Crystal record: Cu12AlGe3 (Im-3m)

This crystal was derived from Fe3Ge (Pm-3m) by replacing Fe by Cu, then replacing 25% of the Ge by Al in an ordered pattern.

We optimised the atoms and lattice with plane-wave r2SCAN in VASP, keeping the symmetry. For comparison we relaxed it with the machine-learned potential PET-OMAD-S.

Computing times, on virtual CPUs of a shared Intel Xeon server
Method | k-points | One run
r2SCAN (VASP) | 6×6×6 | 2.9 min on 8 CPUs
PET-OMAD-S | n/a | under 1 s on 1 CPU
One run is the wall time to compute the 16-atom cell from scratch, at fixed geometry with those k-points, plus any analysis of its bands, orbitals and charges, which differs between methods.

The density of states is a broadened average over interpolated bands, and can be 20% or more from the value at the Fermi level itself.

Property | r2SCAN | PET-OMAD-S
Formation energy (eV/atom) | −0.020 | −0.063
Volume per atom (Å³) | 12.33 | 12.16
Bulk modulus (GPa) | n/a | 127
Density of states within 0.4 eV of E_F (states/eV per atom) | 0.30 | n/a

It has no band gap in r2SCAN.

At 0 K, PET-OMAD-S finds no imaginary vibration at the zone centre. Its r2SCAN energy of mixing from Cu3Ge and Cu3Al in the Pm-3m structure is +5 meV/atom.

The crystal is cubic (Im-3m). Its primitive cell in fractional coordinates:
a, b, c = 6.351, 6.351, 6.351 Å; α, β, γ = 70.53°, 70.53°, 109.47°
Cu 0 0.7511 0.7511
Cu 0 0.2489 0.2489
Cu 0.5021 0.7511 0.2489
Cu 0.4979 0.2489 0.7511
Cu 0.2489 0.7511 0
Cu 0.2489 0.2489 0.5021
Cu 0.7511 0.7511 0.4979
Cu 0.7511 0.2489 0
Cu 0.7511 0.5021 0.2489
Cu 0.7511 0 0.7511
Cu 0.2489 0.4979 0.7511
Cu 0.2489 0 0.2489
Al 0 0 0
Ge 0 0.5 0.5
Ge 0.5 0 0.5
Ge 0.5 0.5 0